Tetragonal Cu3FeSb2 from first principles

This crystal was modelled from Cu3MnSb2 (P4mm; itself made from Cu2Sb by substitution) by replacing Mn by Fe.

VASP relaxed the cell in PBE, with PBE PAW potentials (Fe, Cu, Sb), a 500 eV cutoff, Gaussian smearing of 0.1 eV. That geometry also served for r2SCAN (VASP). A copy was also relaxed with the machine-learned potential MACE-MPA-0.

Computing times, on virtual CPUs of a shared server
Method | k-points | One run
PBE (VASP) | 10×10×6 | 1.9 min on 6 CPUs
r2SCAN (VASP) | 10×10×6 | 5.9 min on 12 CPUs
MACE-MPA-0 | n/a | under 1 s on 1 CPU
One run is the wall time to compute the 6-atom cell from scratch, at fixed geometry with those k-points, plus any analysis of its bands, orbitals and charges, which differs between methods.

The density of states is a broadened average over interpolated bands, and can be 20% or more from the value at the Fermi level itself. The spins were started parallel, and another order may lie lower.

data_Cu3FeSb2
_symmetry_space_group_name_H-M 'P4mm'
_symmetry_Int_Tables_number 99
_cell_length_a 3.974
_cell_length_b 3.974
_cell_length_c 6.273
_cell_angle_alpha 90
_cell_angle_beta 90
_cell_angle_gamma 90
loop_
_atom_site_label
_atom_site_fract_x
_atom_site_fract_y
_atom_site_fract_z
Fe1 0 0 0.7368
Cu1 0 0.5 0.0036
Cu2 0.5 0.5 0.2634
Sb1 0.5 0.5 0.6905
Sb2 0 0 0.3021

Property | PBE | MACE-MPA-0 | r2SCAN
Formation energy (eV/atom) | 0.117 | 0.124 | n/a
Spin moment per atom (μB) | 0.46 | n/a | 0.50
Volume per atom (Å³) | 16.51 | 16.04 | n/a
Bulk modulus (GPa) | n/a | 86 | n/a
Density of states at E_F (states/eV per atom) | 0.56 | n/a | 0.41

It has no band gap in PBE.

At 0 K, MACE-MPA-0 finds no imaginary vibration in a supercell of 48 atoms. In PBE it is unstable against its elements.